Relaxed structures: CsNbO3

The crystal structure of CsNbO3 was changed from Amm2 to P4mm, R3m or Pm-3m. The composition was held, and the atoms and the lattice relaxed within each structure's symmetry.

CsNbO3 (Pm-3m), unstable to distortion according to a learned potential, relaxed in PBE (Quantum ESPRESSO):
{"group": "Pm-3m", "cell": {"a": 4.144}, "sites": [["Cs", "1a", 0, 0, 0], ["Nb", "1b", 0.5, 0.5, 0.5], ["O", "3c", 0, 0.5, 0.5]]}
